Relaxed structures: Mn3Ge

Biaxial strain was applied to Mn3Ge in the (11-20) plane. Positive strain is tensile. The atoms and the rest of the lattice relaxed, so that the only stress is the imposed one.

Mn3Ge (P63/mmc), -2.4% biaxial strain in the (11-20) plane, spin-polarized, relaxed in r2SCAN:
{"group": "Cmcm", "cell": {"a": 5.506, "b": 9.216, "c": 4.279}, "sites": [["Ge", "4c", 0, 0.3329, 0.25], ["Mn", "4c", 0, 0.164, 0.75], ["Mn", "8g", 0.2438, 0.4131, 0.75]]}

Mn3Ge (P63/mmc), -2.4% biaxial strain in the (11-20) plane, spin-polarized, relaxed in PBEsol:
{"group": "Cmcm", "cell": {"a": 5.222, "b": 8.596, "c": 4.006}, "sites": [["Ge", "4c", 0, 0.3356, 0.25], ["Mn", "4c", 0, 0.1559, 0.75], ["Mn", "8g", 0.2435, 0.084, 0.25]]}

Mn3Ge (P63/mmc), -1.2% biaxial strain in the (11-20) plane, spin-polarized, relaxed in r2SCAN:
{"group": "Cmcm", "cell": {"a": 5.475, "b": 9.329, "c": 4.331}, "sites": [["Ge", "4c", 0, 0.3332, 0.25], ["Mn", "4c", 0, 0.1665, 0.75], ["Mn", "8g", 0.2454, 0.4144, 0.75]]}

Mn3Ge (P63/mmc), -1.2% biaxial strain in the (11-20) plane, spin-polarized, relaxed in PBEsol:
{"group": "Cmcm", "cell": {"a": 5.147, "b": 8.702, "c": 4.055}, "sites": [["Ge", "4c", 0, 0.3345, 0.25], ["Mn", "4c", 0, 0.1589, 0.75], ["Mn", "8g", 0.2422, 0.0821, 0.25]]}

Mn3Ge (P63/mmc), +1.2% biaxial strain in the (11-20) plane, spin-polarized, relaxed in r2SCAN:
{"group": "Cmcm", "cell": {"a": 5.433, "b": 9.555, "c": 4.436}, "sites": [["Ge", "4c", 0, 0.3334, 0.75], ["Mn", "4c", 0, 0.1708, 0.25], ["Mn", "8g", 0.2481, 0.4166, 0.25]]}

Mn3Ge (P63/mmc), +1.2% biaxial strain in the (11-20) plane, spin-polarized, relaxed in PBEsol:
{"group": "Cmcm", "cell": {"a": 5.032, "b": 8.913, "c": 4.154}, "sites": [["Ge", "4c", 0, 0.3324, 0.75], ["Mn", "4c", 0, 0.1628, 0.25], ["Mn", "8g", 0.2408, 0.079, 0.75]]}

Mn3Ge (P63/mmc), +2.4% biaxial strain in the (11-20) plane, spin-polarized, relaxed in r2SCAN:
{"group": "Cmcm", "cell": {"a": 5.421, "b": 9.669, "c": 4.489}, "sites": [["Ge", "4c", 0, 0.3334, 0.75], ["Mn", "4c", 0, 0.1723, 0.25], ["Mn", "8g", 0.2488, 0.4174, 0.25]]}

Mn3Ge (P63/mmc), +2.4% biaxial strain in the (11-20) plane, spin-polarized, relaxed in PBEsol:
{"group": "Cmcm", "cell": {"a": 4.99, "b": 9.019, "c": 4.203}, "sites": [["Ge", "4c", 0, 0.3317, 0.75], ["Mn", "4c", 0, 0.1644, 0.25], ["Mn", "8g", 0.2401, 0.0776, 0.75]]}

Mn3Ge (P63/mmc), +2.4% biaxial strain in the (11-20) plane, spin-polarized, relaxed in HSE06:
{"group": "Cmcm", "cell": {"a": 5.667, "b": 10.231, "c": 4.7}, "sites": [["Ge", "4c", 0, 0.3327, 0.75], ["Mn", "4c", 0, 0.1709, 0.25], ["Mn", "8g", 0.25, 0.0816, 0.75]]}

Mn3Ge (P63/mmc), +2.4% biaxial strain in the (11-20) plane, other dimensions held, spin-polarized, relaxed in r2SCAN:
{"group": "Cmcm", "cell": {"a": 5.451, "b": 9.669, "c": 4.489}, "sites": [["Ge", "4c", 0, 0.3333, 0.75], ["Mn", "4c", 0, 0.1716, 0.25], ["Mn", "8g", 0.2485, 0.4171, 0.25]]}

Mn3Ge (P63/mmc), +2.4% biaxial strain in the (11-20) plane, other dimensions held, spin-polarized, relaxed in PBEsol:
{"group": "Cmcm", "cell": {"a": 5.085, "b": 9.019, "c": 4.203}, "sites": [["Ge", "4c", 0, 0.3325, 0.75], ["Mn", "4c", 0, 0.1626, 0.25], ["Mn", "8g", 0.2399, 0.0786, 0.75]]}
